Relaxed structures: MnHgSe2

Films of MnHgSe2 with (11-20) faces were cut to different thicknesses. Each has the bulk's composition, and bare surfaces. Indices refer to the conventional cell of the ordered crystal (R-3m). The in-plane lattice was held at the bulk's, and all atoms relaxed.

MnHgSe2 (R-3m), spin-polarized, relaxed in r2SCAN:
{"group": "R-3m", "cell": {"a": 3.545, "c": 26.758}, "sites": [["Hg", "3a", 0, 0, 0], ["Mn", "3b", 0, 0, 0.5], ["Se", "6c", 0, 0, 0.2192]]}

The (11-20) surface of MnHgSe2 (R-3m), 5.0 Å film, spin-polarized, relaxed in r2SCAN:
12
Lattice="9.1521 -0.0973 0 -1.3096 5.9994 0 0 0 16.3463" pbc="T T F"
Se 3.023 1.689 6.247
Se 4.82 4.213 6.247
Hg -0.655 3 6.526
Mn 4.576 -0.049 6.663
Hg 0 0 8.173
Se 5.893 1.389 8.173
Mn 3.921 2.951 8.173
Se 1.949 4.513 8.173
Mn 4.576 -0.049 9.683
Hg -0.655 3 9.82
Se 3.023 1.689 10.099
Se 4.82 4.213 10.099

The (11-20) surface of MnHgSe2 (R-3m), 5.0 Å film, spin-polarized, relaxed in PBEsol:
12
Lattice="9.0435 -0.0074 0 -1.2386 5.674 0 0 0 16.3463" pbc="T T F"
Se 3.191 1.554 6.175
Se 4.614 4.112 6.175
Hg -0.619 2.837 6.553
Mn 4.522 -0.004 7.045
Hg 0 0 8.173
Se 5.937 1.47 8.173
Mn 3.902 2.833 8.173
Se 1.868 4.197 8.173
Mn 4.522 -0.004 9.302
Hg -0.619 2.837 9.793
Se 3.191 1.554 10.171
Se 4.614 4.112 10.171

The (11-20) surface of MnHgSe2 (R-3m), 6.7 Å film, spin-polarized, relaxed in r2SCAN:
16
Lattice="9.1521 -0.0973 0 -1.3096 5.9994 0 0 0 18.0195" pbc="T T F"
Se 2.98 1.628 6.166
Se 4.862 4.274 6.166
Mn 4.576 -0.049 6.628
Hg 0 0 7.387
Hg -0.655 3 7.546
Mn 3.921 2.951 8.031
Se 5.791 1.323 8.214
Se 2.051 4.579 8.214
Se 2.706 1.579 9.806
Se 5.136 4.323 9.806
Mn 4.576 -0.049 9.988
Hg 0 0 10.473
Hg -0.655 3 10.633
Mn 3.921 2.951 11.392
Se 5.517 1.274 11.854
Se 2.326 4.628 11.854

The (11-20) surface of MnHgSe2 (R-3m), 6.7 Å film, spin-polarized, relaxed in PBEsol:
16
Lattice="9.0435 -0.0074 0 -1.2386 5.674 0 0 0 18.0195" pbc="T T F"
Se 2.897 1.555 6.27
Se 4.908 4.111 6.27
Mn 4.522 -0.004 6.76
Hg 0 0 7.333
Hg -0.619 2.837 7.436
Mn 3.902 2.833 8.068
Se 5.789 1.292 8.253
Se 2.016 4.375 8.253
Se 2.636 1.538 9.767
Se 5.169 4.129 9.767
Mn 4.522 -0.004 9.951
Hg 0 0 10.584
Hg -0.619 2.837 10.687
Mn 3.902 2.833 11.259
Se 5.527 1.274 11.749
Se 2.278 4.392 11.749

The (11-20) surface of MnHgSe2 (R-3m), 8.4 Å film, spin-polarized, relaxed in r2SCAN:
20
Lattice="9.1521 -0.0973 0 -1.3096 5.9994 0 0 0 19.6926" pbc="T T F"
Se 3.02 1.668 6.139
Se 4.823 4.234 6.139
Mn 4.576 -0.049 6.58
Hg -0.655 3 6.649
Hg 0 0 7.995
Mn 3.921 2.951 8.047
Se 5.822 1.32 8.126
Se 2.021 4.582 8.126
Mn 4.576 -0.049 9.846
Se 2.764 1.656 9.846
Hg -0.655 3 9.846
Se 5.078 4.246 9.846
Se 5.822 1.32 11.566
Mn 3.921 2.951 11.645
Se 2.021 4.582 11.566
Hg 0 0 11.697
Hg -0.655 3 13.043
Mn 4.576 -0.049 13.113
Se 3.02 1.668 13.553
Se 4.823 4.234 13.553

The (11-20) surface of MnHgSe2 (R-3m), 8.4 Å film, spin-polarized, relaxed in PBEsol:
20
Lattice="9.0435 -0.0074 0 -1.2386 5.674 0 0 0 19.6926" pbc="T T F"
Se 3.228 1.517 6.113
Se 4.577 4.15 6.113
Hg -0.619 2.837 6.693
Mn 4.522 -0.004 7.08
Mn 3.902 2.833 8.085
Hg 0 0 8.166
Se 5.861 1.353 8.261
Se 1.944 4.313 8.261
Mn 4.522 -0.004 9.846
Se 2.72 1.613 9.846
Hg -0.619 2.837 9.846
Se 5.085 4.054 9.846
Se 5.861 1.353 11.432
Se 1.944 4.313 11.432
Hg 0 0 11.527
Mn 3.902 2.833 11.607
Mn 4.522 -0.004 12.613
Hg -0.619 2.837 12.999
Se 3.228 1.517 13.58
Se 4.577 4.15 13.58

The (11-20) surface of MnHgSe2 (R-3m), 10.0 Å film, spin-polarized, relaxed in r2SCAN:
24
Lattice="9.1521 -0.0973 0 -1.3096 5.9994 0 0 0 21.3658" pbc="T T F"
Se 2.927 1.589 6.087
Se 4.915 4.313 6.087
Mn 4.576 -0.049 6.486
Hg 0 0 7.587
Hg -0.655 3 7.78
Mn 3.921 2.951 7.883
Se 5.793 1.324 8.063
Se 2.05 4.578 8.063
Se 2.779 1.675 9.747
Se 5.064 4.227 9.747
Mn 4.576 -0.049 9.812
Hg 0 0 10.6
Hg -0.655 3 10.766
Se 5.718 1.227 11.619
Mn 3.921 2.951 11.554
Se 2.124 4.675 11.619
Se 2.705 1.578 13.303
Se 5.138 4.324 13.303
Mn 4.576 -0.049 13.483
Hg 0 0 13.586
Hg -0.655 3 13.779
Mn 3.921 2.951 14.88
Se 5.57 1.313 15.278
Se 2.272 4.589 15.278

The (11-20) surface of MnHgSe2 (R-3m), 10.0 Å film, spin-polarized, relaxed in PBEsol:
24
Lattice="9.0435 -0.0074 0 -1.2386 5.674 0 0 0 21.3658" pbc="T T F"
Se 3.176 1.438 6.129
Se 4.629 4.228 6.129
Mn 4.522 -0.004 7.119
Hg -0.619 2.837 7.117
Hg 0 0 7.338
Mn 3.902 2.833 8.014
Se 5.861 1.396 8.274
Se 1.944 4.271 8.274
Mn 4.522 -0.004 9.722
Se 2.763 1.65 9.824
Se 5.042 4.017 9.824
Hg 0 0 10.411
Hg -0.619 2.837 10.955
Se 5.661 1.18 11.542
Se 2.144 4.487 11.542
Mn 3.902 2.833 11.644
Se 2.563 1.434 13.092
Se 5.242 4.233 13.092
Mn 4.522 -0.004 13.352
Hg -0.619 2.837 14.028
Hg 0 0 14.249
Mn 3.902 2.833 14.247
Se 5.248 1.391 15.237
Se 2.557 4.275 15.237
